Relaxed structures: GeSi2O6

A uniaxial stress strained GeSi2O6 along [001]. Positive strain is tensile. Indices refer to the conventional cell of the ordered crystal (C222). On the hexagonal axes of the simpler crystal in which Si and Ge aren't told apart, [001] is of the type <0001>. The atoms and the rest of the lattice relaxed, so that the only stress is the imposed one.

GeSi2O6 (C222), unstable to distortion according to a learned potential, relaxed in LDA (VASP):
{"group": "C222", "cell": {"a": 5.111, "b": 8.985, "c": 5.646}, "sites": [["Ge", "2b", 0, 0.5, 0], ["O", "4h", 0, 0.2174, 0.5], ["O", "8l", 0.2072, 0.3955, 0.1731], ["Si", "4k", 0.25, 0.25, 0.3357]]}

GeSi2O6 (C222), -1.5% uniaxial strain along [001], relaxed in LDA (VASP):
{"group": "C222", "cell": {"a": 5.139, "b": 9.055, "c": 5.562}, "sites": [["Ge", "2b", 0, 0.5, 0], ["O", "4h", 0, 0.2178, 0.5], ["O", "8l", 0.2075, 0.3951, 0.1721], ["Si", "4k", 0.25, 0.25, 0.3351]]}

GeSi2O6 (C222), +1.5% uniaxial strain along [001], relaxed in LDA (VASP):
{"group": "C222", "cell": {"a": 5.082, "b": 8.914, "c": 5.731}, "sites": [["Ge", "2b", 0, 0.5, 0], ["O", "4h", 0, 0.2169, 0.5], ["O", "8l", 0.207, 0.3959, 0.174], ["Si", "4k", 0.25, 0.25, 0.3362]]}

GeSi2O6 (C222), +3% uniaxial strain along [001], relaxed in LDA (VASP):
{"group": "C222", "cell": {"a": 5.054, "b": 8.846, "c": 5.816}, "sites": [["Ge", "2b", 0, 0.5, 0], ["O", "4h", 0, 0.2163, 0.5], ["O", "8l", 0.2067, 0.3962, 0.1749], ["Si", "4k", 0.25, 0.25, 0.3367]]}

GeSi2O6 (C222), +3% uniaxial strain along [001], other dimensions held, relaxed in LDA (VASP):
{"group": "C222", "cell": {"a": 5.111, "b": 8.985, "c": 5.816}, "sites": [["Ge", "2b", 0, 0.5, 0], ["O", "4h", 0, 0.2176, 0.5], ["O", "8l", 0.2016, 0.3943, 0.1747], ["Si", "4k", 0.25, 0.25, 0.3369]]}
